Relaxed structures: In3Ga3WO12

One point defect at a time was put into In3Ga3WO12: O vacancy (next to 1 Ga and 1 W); Ga vacancy; Ga-on-In antisite. The perfect cell has 38 atoms. Its lattice was held, and the atoms relaxed.

In3Ga3WO12 (R3), relaxed in HSE06:
{"group": "R3", "cell": {"a": 9.325, "c": 8.538}, "sites": [["Ga", "9b", 0.1271, 0.4473, 0.0194], ["In", "9b", 0.041, 0.785, 0.6464], ["O", "9b", 0.0061, 0.834, 0.8778], ["O", "9b", 0.0099, 0.8106, 0.3922], ["O", "9b", 0.1148, 0.4241, 0.2633], ["O", "9b", 0.1838, 0.0424, 0.1306], ["W", "3a", 0, 0, 0.0112]]}

In3Ga3WO12 (R3), relaxed in PBEsol:
{"group": "R3", "cell": {"a": 9.326, "c": 8.568}, "sites": [["Ga", "9b", 0.1269, 0.4455, 0.0193], ["In", "9b", 0.0406, 0.7849, 0.6464], ["O", "9b", 0.0066, 0.8342, 0.878], ["O", "9b", 0.0107, 0.8109, 0.392], ["O", "9b", 0.1157, 0.4245, 0.263], ["O", "9b", 0.1861, 0.0439, 0.1309], ["W", "3a", 0, 0, 0.0112]]}

In3Ga3WO12 (R3), relaxed in r2SCAN:
{"group": "R3", "cell": {"a": 9.319, "c": 8.567}, "sites": [["Ga", "9b", 0.1272, 0.4464, 0.0189], ["In", "9b", 0.0404, 0.7849, 0.6464], ["O", "9b", 0.0071, 0.8341, 0.878], ["O", "9b", 0.0103, 0.8113, 0.3919], ["O", "9b", 0.1153, 0.4242, 0.2637], ["O", "9b", 0.1854, 0.0432, 0.1308], ["W", "3a", 0, 0, 0.0111]]}

A neutral Ga vacancy in In3Ga3WO12 (R3), 38-atom cell, spin-polarized, relaxed in HSE06:
37
Lattice="4.6623 -2.6918 5.6923 -4.6623 -2.6918 5.6923 0 -5.3835 -5.6923" pbc="T T T"
O 1.291 -6.763 -2.351
O 0.914 -3.779 -2.323
O -1.183 -3.617 -0.561
O -0.908 -7.311 -0.365
In 1.181 -7.109 -0.32
In -2.078 -5.633 -0.311
O 2.103 -5.199 -0.309
In 0.867 -3.417 -0.145
W -4.462 -7.943 0.093
O -0.995 -1.378 0.641
O -3.022 -7.991 1.15
O 3.861 -6.905 1.17
O 0.851 -6.682 1.781
O -1.572 -5.411 1.757
O 0.676 -3.892 1.928
O -0.994 -9.019 2.291
O 3.722 -4.63 2.344
In 1.091 -8.865 2.518
In 2.519 -2.902 2.641
In -3.314 -4.485 2.676
W 0.04 -5.44 2.792
Ga -2.386 -7.868 3.131
Ga 3.628 -6.407 3.059
O 2.719 -7.963 3.335
O -0.891 -6.777 3.873
O 1.332 -5.273 4.042
O -1.234 -4.265 4.057
O 0.762 -9.413 4.587
O 3.073 -2.707 4.695
O -3.917 -4.108 4.787
Ga -0.913 -7.145 5.885
Ga 1.95 -5.34 5.889
Ga -1.076 -3.645 6.004
O 0.925 -7.078 6.09
O 0.868 -3.732 6.064
O -1.796 -5.438 6.22
O 1.922 -5.337 7.792

A neutral Ga vacancy in In3Ga3WO12 (R3), 38-atom cell, spin-polarized, relaxed in PBEsol:
37
Lattice="4.663 -2.6922 5.7121 -4.663 -2.6922 5.7121 0 -5.3844 -5.7121" pbc="T T T"
O 1.259 -6.763 -2.329
O -1.171 -3.65 -0.58
O -0.931 -7.36 -0.373
In 1.212 -7.102 -0.258
In -2.116 -5.653 -0.301
O 2.072 -5.175 -0.328
In 0.87 -3.365 -0.159
W -4.551 -7.969 0.09
O -0.959 -1.432 0.681
O 3.77 -6.822 1.126
O -3.139 -7.974 1.204
O -1.574 -5.454 1.747
O 0.831 -6.69 1.822
O 0.695 -3.883 1.915
O -1.043 -9.015 2.251
O 3.747 -4.619 2.357
In 1.038 -8.801 2.545
In -3.268 -4.472 2.684
In 2.539 -2.893 2.673
W 0.027 -5.365 2.858
Ga 3.627 -6.411 3.047
Ga -2.401 -7.851 3.129
O 2.766 -8.008 3.347
O -3.753 -6.461 3.369
O -0.847 -6.858 3.894
O -1.178 -4.307 4.021
O 1.389 -5.26 4.059
O 0.729 -9.412 4.599
O -3.832 -4.061 4.743
O 3.021 -2.73 4.708
Ga 2.054 -5.267 5.905
Ga -1.064 -3.741 5.929
Ga -0.908 -7.217 5.953
O 0.949 -7.037 6.138
O 0.863 -3.748 6.096
O -1.796 -5.477 6.26
O 1.962 -5.284 7.831

A neutral Ga vacancy in In3Ga3WO12 (R3), 38-atom cell, spin-polarized, relaxed in r2SCAN:
37
Lattice="4.6595 -2.6902 5.7112 -4.6595 -2.6902 5.7112 0 -5.3803 -5.7112" pbc="T T T"
O 1.285 -6.742 -2.345
O -1.178 -3.637 -0.574
O -0.906 -7.331 -0.38
In 1.203 -7.102 -0.283
In -2.096 -5.65 -0.308
O 2.085 -5.179 -0.3
In 0.861 -3.386 -0.148
W -4.521 -7.945 0.091
O -0.93 -1.446 0.685
O -3.075 -7.966 1.158
O 3.783 -6.886 1.159
O 0.855 -6.687 1.812
O -1.568 -5.437 1.754
O 0.68 -3.871 1.936
O -1.015 -8.989 2.275
O 3.729 -4.632 2.344
In 1.08 -8.848 2.536
In -3.297 -4.48 2.673
In 2.537 -2.897 2.658
W 0.047 -5.406 2.819
Ga -2.384 -7.834 3.115
Ga 3.619 -6.41 3.064
O 2.749 -7.991 3.347
O -3.75 -6.468 3.369
O -0.885 -6.779 3.903
O 1.366 -5.261 4.059
O -1.221 -4.283 4.059
O 0.724 -9.396 4.598
O 3.018 -2.716 4.691
O -3.902 -4.083 4.757
Ga -0.911 -7.154 5.914
Ga 2.009 -5.304 5.915
Ga -1.066 -3.675 5.989
O 0.933 -7.052 6.118
O 0.869 -3.748 6.095
O -1.798 -5.437 6.25
O 1.966 -5.319 7.83

A neutral Ga-on-In antisite in In3Ga3WO12 (R3), 38-atom cell, relaxed in HSE06:
38
Lattice="4.6623 -2.6918 5.6923 -4.6623 -2.6918 5.6923 0 -5.3835 -5.6923" pbc="T T T"
O 0.907 -6.927 -2.39
O 0.671 -3.72 -2.286
O 2.015 -5.112 -0.701
O -0.967 -7.36 -0.567
O -1.051 -3.649 -0.287
In 1.417 -7.135 -0.216
Ga 0.86 -3.498 -0.247
In -2.096 -5.598 -0.128
O 3.579 -6.567 0.922
O -0.922 -1.259 1.106
O -3.386 -7.81 1.23
O 0.778 -6.798 1.699
O 0.763 -4.047 1.671
O -1.614 -5.565 1.953
O -1.297 -8.98 2.18
In 2.415 -2.945 2.534
O -2.522 -2.571 2.463
In 0.766 -8.674 2.711
In -3.35 -4.479 2.706
Ga 3.41 -6.261 2.883
W 0.108 -5.441 2.916
Ga -2.775 -7.917 3.019
Ga -0.967 -1.685 3.093
O 2.824 -8.058 3.374
O 1.825 -5.366 3.694
O -0.369 -6.939 3.975
O -0.688 -4.259 4.017
O 3.078 -2.693 4.546
O 0.802 -9.428 4.658
O -3.861 -4.14 4.805
W 4.641 -2.707 5.699
Ga -0.852 -7.275 5.873
Ga -1.009 -3.788 5.862
O -1.9 -5.508 6.05
Ga 2.252 -5.238 6.143
O 1.083 -6.886 6.209
O 0.915 -3.85 6.213
O -0.821 -7.132 7.927

A neutral Ga-on-In antisite in In3Ga3WO12 (R3), 38-atom cell, relaxed in PBEsol:
38
Lattice="4.663 -2.6922 5.7121 -4.663 -2.6922 5.7121 0 -5.3844 -5.7121" pbc="T T T"
O 0.906 -6.929 -2.411
O 0.767 -3.718 -2.287
O 2.035 -5.145 -0.667
O -0.955 -7.359 -0.573
O -1.041 -3.641 -0.432
In 1.364 -7.143 -0.224
In -2.118 -5.62 -0.153
Ga 0.9 -3.457 -0.249
W 4.633 -8.061 0.043
O 3.634 -6.587 0.97
O -0.928 -1.3 1.075
O -3.341 -7.827 1.24
O 0.829 -6.778 1.744
O 0.737 -4.038 1.675
O -1.599 -5.546 1.908
O -1.284 -8.999 2.193
O -2.557 -2.537 2.427
In 2.41 -2.973 2.574
In 0.785 -8.706 2.693
In -3.322 -4.45 2.734
W 0.069 -5.439 2.92
Ga -2.725 -7.925 3.045
Ga 3.444 -6.244 3.057
Ga -0.965 -1.701 3.051
O 2.83 -8.061 3.371
O 1.773 -5.269 3.83
O -0.397 -6.94 3.983
O -0.803 -4.256 4.011
O 3.074 -2.674 4.576
O 0.815 -9.431 4.663
O -3.836 -4.148 4.84
Ga -0.854 -7.328 5.92
Ga -1.059 -3.796 5.87
Ga 2.199 -5.22 6.001
O -1.886 -5.544 6.104
O 1.072 -6.89 6.223
O 0.877 -3.828 6.203
O -0.818 -7.172 8.013

A neutral Ga-on-In antisite in In3Ga3WO12 (R3), 38-atom cell, relaxed in r2SCAN:
38
Lattice="4.6595 -2.6902 5.7112 -4.6595 -2.6902 5.7112 0 -5.3803 -5.7112" pbc="T T T"
O 0.904 -6.916 -2.41
O 0.695 -3.721 -2.292
O 2.02 -5.118 -0.692
O -0.954 -7.355 -0.568
O -1.044 -3.651 -0.322
In 1.39 -7.131 -0.221
Ga 0.871 -3.487 -0.247
In -2.104 -5.606 -0.135
O 3.591 -6.565 0.948
O -0.924 -1.276 1.1
O -3.359 -7.804 1.232
O 0.805 -6.787 1.725
O 0.755 -4.042 1.677
O -1.613 -5.572 1.945
O -1.29 -8.977 2.188
O -2.54 -2.549 2.457
In 2.412 -2.946 2.553
In 0.778 -8.691 2.707
In -3.333 -4.467 2.725
Ga 3.417 -6.252 2.933
W 0.094 -5.439 2.928
Ga -2.755 -7.906 3.029
Ga -0.964 -1.69 3.08
O 2.829 -8.051 3.379
O 1.811 -5.325 3.766
O -0.38 -6.937 3.993
O -0.746 -4.245 4.014
O 3.075 -2.682 4.567
O 0.807 -9.416 4.673
O -3.844 -4.148 4.831
W 4.637 -2.699 5.729
Ga -0.852 -7.288 5.904
Ga -1.027 -3.791 5.87
O -1.89 -5.518 6.08
Ga 2.229 -5.232 6.092
O 1.074 -6.88 6.228
O 0.9 -3.844 6.21
O -0.819 -7.137 7.98
